Relaxed structures: In4As3P

Biaxial strain was applied to In4As3P in the (001) plane. Positive strain is tensile. The atoms and the rest of the lattice relaxed, so that the only stress is the imposed one.

In4As3P (P-43m), relaxed in PBE (VASP):
{"group": "P-43m", "cell": {"a": 6.133}, "sites": [["As", "3c", 0, 0.5, 0.5], ["In", "4e", 0.2457, 0.2457, 0.7543], ["P", "1a", 0, 0, 0]]}

In4As3P (P-43m), relaxed in PW91 (GPAW):
{"group": "P-43m", "cell": {"a": 6.117}, "sites": [["As", "3c", 0, 0.5, 0.5], ["In", "4e", 0.2457, 0.2457, 0.7543], ["P", "1a", 0, 0, 0]]}

In4As3P (P-43m), relaxed in PBE+D3(BJ) (CP2K):
{"group": "P-43m", "cell": {"a": 6.08}, "sites": [["As", "3c", 0, 0.5, 0.5], ["In", "4e", 0.2456, 0.2456, 0.7544], ["P", "1a", 0, 0, 0]]}

In4As3P (P-43m), +0.8% biaxial strain in the (001) plane, relaxed in PBE (VASP):
{"group": "P-42m", "cell": {"a": 6.182, "c": 6.076}, "sites": [["As", "1c", 0, 0, 0.5], ["As", "2e", 0, 0.5, 0], ["In", "4n", 0.2543, 0.2543, 0.2543], ["P", "1b", 0.5, 0.5, 0.5]]}

In4As3P (P-43m), +1.6% biaxial strain in the (001) plane, relaxed in PBE (VASP):
{"group": "P-42m", "cell": {"a": 6.231, "c": 6.023}, "sites": [["As", "1c", 0, 0, 0.5], ["As", "2e", 0, 0.5, 0], ["In", "4n", 0.2543, 0.2543, 0.2544], ["P", "1b", 0.5, 0.5, 0.5]]}

In4As3P (P-43m), +2.4% biaxial strain in the (001) plane, relaxed in PBE (VASP):
{"group": "P-42m", "cell": {"a": 6.28, "c": 5.971}, "sites": [["As", "1c", 0, 0, 0.5], ["As", "2e", 0, 0.5, 0], ["In", "4n", 0.2543, 0.2543, 0.2544], ["P", "1b", 0.5, 0.5, 0.5]]}

In4As3P (P-43m), +2.4% biaxial strain in the (001) plane, relaxed in PW91 (GPAW):
{"group": "P-42m", "cell": {"a": 6.264, "c": 5.955}, "sites": [["As", "1c", 0, 0, 0.5], ["As", "2e", 0, 0.5, 0], ["In", "4n", 0.2542, 0.2542, 0.2543], ["P", "1b", 0.5, 0.5, 0.5]]}

In4As3P (P-43m), +2.4% biaxial strain in the (001) plane, relaxed in r2SCAN (VASP):
{"group": "P-42m", "cell": {"a": 6.202, "c": 5.896}, "sites": [["As", "1c", 0, 0, 0.5], ["As", "2e", 0, 0.5, 0], ["In", "4n", 0.254, 0.254, 0.2541], ["P", "1b", 0.5, 0.5, 0.5]]}

In4As3P (P-43m), +2.4% biaxial strain in the (001) plane, relaxed in PBE+D3(BJ) (CP2K):
{"group": "P-42m", "cell": {"a": 6.226, "c": 5.907}, "sites": [["As", "1c", 0, 0, 0.5], ["As", "2e", 0, 0.5, 0], ["In", "4n", 0.2543, 0.2543, 0.2543], ["P", "1b", 0.5, 0.5, 0.5]]}

In4As3P (P-43m), +2.4% biaxial strain in the (001) plane, other dimensions held, relaxed in PBE (VASP):
{"group": "P-42m", "cell": {"a": 6.28, "c": 6.133}, "sites": [["As", "1c", 0, 0, 0.5], ["As", "2e", 0, 0.5, 0], ["In", "4n", 0.2543, 0.2543, 0.2543], ["P", "1b", 0.5, 0.5, 0.5]]}
